Pb8Si7C (R3m)

Pb8Si7C was built from Sn8Si7C (R3m; itself made from Si by substitution) by replacing Sn by Pb.

Method
Our DFT code relaxed the cell in r2SCAN, with our DFT code's soft PAW datasets, plane waves to 500 eV, Gaussian smearing of 0.1 eV. A copy was also relaxed with PBEsol (our DFT code) and the machine-learned potential PET-OMAD-S.

Computing times, on virtual CPUs of a shared AMD EPYC server
Method | k-points | One run
r2SCAN (our DFT code) | 8×8×8 | 3.6 min on 2 CPUs
r2SCAN (VASP) | 8×8×8 | not given
PBEsol (our DFT code) | 8×8×8 | 2.6 min on 2 CPUs
HSE06 (our DFT code) | 5×5×5 | 1.8 min on 12 CPUs
HISS (our DFT code) | 5×5×5 | 57 s on 12 CPUs
PET-OMAD-S | n/a | under 1 s on 1 CPU
One run is the wall time to compute the 16-atom cell from scratch, at fixed geometry with those k-points, plus any analysis of its bands, orbitals and charges, which differs between methods.

A machine-learned potential finds that this structure, once disturbed, distorts and gains at least 14 meV per atom. The formation energy's elemental references include diamond-cubic C. The density of states is a broadened average over interpolated bands, and can be 20% or more from the value at the Fermi level itself.

Structure
Trigonal, R3m (No. 160, hexagonal axes), with a = 4.274 Å, c = 86.328 Å
C 3a (0, 0, 0.8468)
Si 3a (0, 0, 0.3110), 3a (0, 0, 0.9353), 3a (0, 0, 0.2190), 3a (0, 0, 0.5595), 3a (0, 0, 0.4754), 3a (0, 0, 0.0623), 3a (0, 0, 0.3379)
Pb 3a (0, 0, 0.9663), 3a (0, 0, 0.5909), 3a (0, 0, 0.1872), 3a (0, 0, 0.8202), 3a (0, 0, 0.0931), 3a (0, 0, 0.4448), 3a (0, 0, 0.7176), 3a (0, 0, 0.6826)

Properties
Property | Method and value
Formation energy (eV/atom) | r2SCAN gives 0.563, PBEsol gives 0.616, PET-OMAD-S gives 0.607
Volume per atom (Å³) | r2SCAN gives 28.45, PBEsol gives 28.07, PET-OMAD-S gives 27.93
Bulk modulus (GPa) | PBEsol gives 49
Density of states within 0.4 eV of E_F (states/eV per atom) | r2SCAN gives 0.18, PBEsol gives 0.23

It has no band gap in r2SCAN, and the states at the Fermi level are mainly Pb p and Si p.

Stability
At 0 K, PBEsol finds no imaginary vibration at the zone centre, though PET-OMAD-S finds a vibration that is very soft or unstable. In r2SCAN it is unstable against its elements.